Computed properties of InGeSb (Cm)

This crystal was modelled from InSnBi (I4mm) by replacing Sn by Ge, then replacing Bi by Sb.

Our DFT code relaxed the cell in PBEsol, with our DFT code's soft PAW datasets, plane waves to 420 eV, Gaussian smearing of 0.1 eV. A copy was also relaxed with the hybrid HSE06 (our DFT code) and BEEF-vdW (VASP).

Computing times, on virtual CPUs of a shared Intel Xeon server
Method | k-points | One run
PBEsol (our DFT code) | 12×12×6 | 3.2 min on 1 CPU
BEEF-vdW (VASP) | 12×12×6 | not given
HSE06 (our DFT code) | 10×10×5 | 2.8 min on 4 CPUs
HSE06 (VASP) | 10×10×6 | not given
One run is the wall time to compute the 3-atom cell from scratch, at fixed geometry with those k-points, plus any analysis of its bands, orbitals and charges, which differs between methods. HSE06 (VASP) takes its exact exchange from every second k-point along each axis.

PBEsol: This metal's shear constants change too much with the k-mesh or smearing to give. The Fermi velocity is from interpolated bands, which at times puts it 10 to 20% too low. HSE06 tends to make a metal's bands too wide and its moments too large, so a GGA is often nearer to measurement. BEEF-vdW is a GGA with nonlocal correlation for dispersion forces, fitted with surface chemistry in mind. The density of states is a broadened average over interpolated bands, and can be 20% or more from the value at the Fermi level itself.

data_InGeSb
_symmetry_space_group_name_H-M 'Cm'
_symmetry_Int_Tables_number 8
_cell_length_a 5.073
_cell_length_b 5.055
_cell_length_c 6.054
_cell_angle_alpha 90
_cell_angle_beta 113.56
_cell_angle_gamma 90
loop_
_atom_site_label
_atom_site_fract_x
_atom_site_fract_y
_atom_site_fract_z
In1 0.9972 0 0.9939
Ge1 0.3212 0 0.6513
Sb1 0.6975 0 0.3866

Property | PBEsol | HSE06 | BEEF-vdW
Formation energy (eV/atom) | 0.146 | 0.235 | 0.185
Volume per atom (Å³) | 23.72 | 24.84 | 26.58
Bulk modulus (GPa) | n/a | 39 | n/a
Density of states at E_F (states/eV per atom) | 0.53 | 0.46 | 0.61
Highest phonon at Γ (cm⁻¹) | 109 | 128 | n/a
Mean Fermi velocity (10⁵ m/s) | 10.3 | 11.0 | 8.7

It has no band gap in PBEsol. It has none in HSE06 either. r2SCAN in our DFT code has no result, as its relaxation didn't settle in 14 steps. r2SCAN in the program GPAW has no result, as its relaxation didn't settle in 14 steps.

In PBEsol it is unstable against its elements.